Relaxed structures: MgSnO2

Hydrostatic pressure was applied to MgSnO2. The atoms and the lattice relaxed at each pressure.

MgSnO2 (P4mm), unstable to distortion according to a learned potential, relaxed in PBE+D3(BJ) (VASP):
{"group": "P4mm", "cell": {"a": 3.932, "c": 13.164}, "sites": [["Mg", "1a", 0, 0, 0.365], ["Mg", "1a", 0, 0, 0.9956], ["Mg", "1b", 0.5, 0.5, 0.0168], ["O", "2c", 0, 0.5, 0.0033], ["O", "2c", 0, 0.5, 0.3351], ["O", "2c", 0, 0.5, 0.6727], ["Sn", "1a", 0, 0, 0.7607], ["Sn", "1b", 0.5, 0.5, 0.2524], ["Sn", "1b", 0.5, 0.5, 0.5872]]}

MgSnO2 (P4mm), unstable to distortion according to a learned potential, relaxed in r2SCAN+D3(BJ) (VASP):
{"group": "P4mm", "cell": {"a": 3.882, "c": 13.531}, "sites": [["Mg", "1a", 0, 0, 0.3607], ["Mg", "1a", 0, 0, 0.9924], ["Mg", "1b", 0.5, 0.5, 0.0191], ["O", "2c", 0, 0.5, 0.002], ["O", "2c", 0, 0.5, 0.3304], ["O", "2c", 0, 0.5, 0.677], ["Sn", "1a", 0, 0, 0.7623], ["Sn", "1b", 0.5, 0.5, 0.2513], ["Sn", "1b", 0.5, 0.5, 0.5953]]}

MgSnO2 (P4mm), unstable to distortion according to a learned potential, relaxed in PBEsol+D3 (SIESTA):
{"group": "P4mm", "cell": {"a": 3.948, "c": 12.588}, "sites": [["Mg", "1a", 0, 0, 0.0049], ["Mg", "1a", 0, 0, 0.3715], ["Mg", "1b", 0.5, 0.5, 0.0062], ["O", "2c", 0, 0.5, 0.0026], ["O", "2c", 0, 0.5, 0.3382], ["O", "2c", 0, 0.5, 0.6706], ["Sn", "1a", 0, 0, 0.7624], ["Sn", "1b", 0.5, 0.5, 0.2508], ["Sn", "1b", 0.5, 0.5, 0.5812]]}

MgSnO2 (P4mm), at 2 GPa, relaxed in PBE+D3(BJ) (VASP):
{"group": "P4mm", "cell": {"a": 3.917, "c": 12.502}, "sites": [["Mg", "1a", 0, 0, 0.372], ["Mg", "1a", 0, 0, 0.9992], ["Mg", "1b", 0.5, 0.5, 0.0135], ["O", "2c", 0, 0.5, 0.0036], ["O", "2c", 0, 0.5, 0.3403], ["O", "2c", 0, 0.5, 0.6681], ["Sn", "1a", 0, 0, 0.7599], ["Sn", "1b", 0.5, 0.5, 0.2534], ["Sn", "1b", 0.5, 0.5, 0.5782]]}

MgSnO2 (P4mm), at 2 GPa, relaxed in r2SCAN+D3(BJ) (VASP):
{"group": "P4mm", "cell": {"a": 3.868, "c": 12.825}, "sites": [["Mg", "1a", 0, 0, 0.3688], ["Mg", "1a", 0, 0, 0.9942], ["Mg", "1b", 0.5, 0.5, 0.0178], ["O", "2c", 0, 0.5, 0.0019], ["O", "2c", 0, 0.5, 0.3367], ["O", "2c", 0, 0.5, 0.6712], ["Sn", "1a", 0, 0, 0.7607], ["Sn", "1b", 0.5, 0.5, 0.2536], ["Sn", "1b", 0.5, 0.5, 0.5852]]}

MgSnO2 (P4mm), at 2 GPa, relaxed in PBEsol+D3 (SIESTA):
{"group": "P4mm", "cell": {"a": 3.932, "c": 12.102}, "sites": [["Mg", "1a", 0, 0, 0.0098], ["Mg", "1a", 0, 0, 0.3761], ["Mg", "1b", 0.5, 0.5, 0.0016], ["O", "2c", 0, 0.5, 0.0029], ["O", "2c", 0, 0.5, 0.3412], ["O", "2c", 0, 0.5, 0.6679], ["Sn", "1a", 0, 0, 0.7628], ["Sn", "1b", 0.5, 0.5, 0.2504], ["Sn", "1b", 0.5, 0.5, 0.5752]]}

MgSnO2 (P4mm), at 4 GPa, relaxed in PBE+D3(BJ) (VASP):
{"group": "P4mm", "cell": {"a": 3.904, "c": 12.064}, "sites": [["Mg", "1a", 0, 0, 0.0043], ["Mg", "1a", 0, 0, 0.3754], ["Mg", "1b", 0.5, 0.5, 0.0083], ["O", "2c", 0, 0.5, 0.0035], ["O", "2c", 0, 0.5, 0.342], ["O", "2c", 0, 0.5, 0.6667], ["Sn", "1a", 0, 0, 0.7614], ["Sn", "1b", 0.5, 0.5, 0.2522], ["Sn", "1b", 0.5, 0.5, 0.5739]]}

MgSnO2 (P4mm), at 4 GPa, relaxed in r2SCAN+D3(BJ) (VASP):
{"group": "P4mm", "cell": {"a": 3.856, "c": 12.377}, "sites": [["Mg", "1a", 0, 0, 0.3729], ["Mg", "1a", 0, 0, 0.9975], ["Mg", "1b", 0.5, 0.5, 0.0149], ["O", "2c", 0, 0.5, 0.0019], ["O", "2c", 0, 0.5, 0.3394], ["O", "2c", 0, 0.5, 0.6688], ["Sn", "1a", 0, 0, 0.7612], ["Sn", "1b", 0.5, 0.5, 0.2535], ["Sn", "1b", 0.5, 0.5, 0.5799]]}

MgSnO2 (P4mm), at 4 GPa, relaxed in PBEsol+D3 (SIESTA):
{"group": "P4mm", "cell": {"a": 3.917, "c": 11.735}, "sites": [["Mg", "1a", 0, 0, 0.0147], ["Mg", "1a", 0, 0, 0.3797], ["Mg", "1b", 0.5, 0.5, 0.9969], ["O", "2c", 0, 0.5, 0.0031], ["O", "2c", 0, 0.5, 0.3432], ["O", "2c", 0, 0.5, 0.6662], ["Sn", "1a", 0, 0, 0.7635], ["Sn", "1b", 0.5, 0.5, 0.2496], ["Sn", "1b", 0.5, 0.5, 0.5707]]}

MgSnO2 (P4mm), at 6 GPa, relaxed in PBE+D3(BJ) (VASP):
{"group": "P4mm", "cell": {"a": 3.891, "c": 11.715}, "sites": [["Mg", "1a", 0, 0, 0.0108], ["Mg", "1a", 0, 0, 0.3778], ["Mg", "1b", 0.5, 0.5, 0.0018], ["O", "2c", 0, 0.5, 0.0034], ["O", "2c", 0, 0.5, 0.3427], ["O", "2c", 0, 0.5, 0.6664], ["Sn", "1a", 0, 0, 0.7635], ["Sn", "1b", 0.5, 0.5, 0.2503], ["Sn", "1b", 0.5, 0.5, 0.571]]}

MgSnO2 (P4mm), at 6 GPa, relaxed in r2SCAN+D3(BJ) (VASP):
{"group": "P4mm", "cell": {"a": 3.846, "c": 12.024}, "sites": [["Mg", "1a", 0, 0, 0.0019], ["Mg", "1a", 0, 0, 0.3757], ["Mg", "1b", 0.5, 0.5, 0.0108], ["O", "2c", 0, 0.5, 0.0018], ["O", "2c", 0, 0.5, 0.3408], ["O", "2c", 0, 0.5, 0.6676], ["Sn", "1a", 0, 0, 0.7623], ["Sn", "1b", 0.5, 0.5, 0.2527], ["Sn", "1b", 0.5, 0.5, 0.5764]]}

MgSnO2 (P4mm), at 6 GPa, relaxed in PBEsol+D3 (SIESTA):
{"group": "P4mm", "cell": {"a": 3.903, "c": 11.429}, "sites": [["Mg", "1a", 0, 0, 0.0197], ["Mg", "1a", 0, 0, 0.3826], ["Mg", "1b", 0.5, 0.5, 0.9914], ["O", "2c", 0, 0.5, 0.003], ["O", "2c", 0, 0.5, 0.3443], ["O", "2c", 0, 0.5, 0.6655], ["Sn", "1a", 0, 0, 0.765], ["Sn", "1b", 0.5, 0.5, 0.2482], ["Sn", "1b", 0.5, 0.5, 0.5676]]}
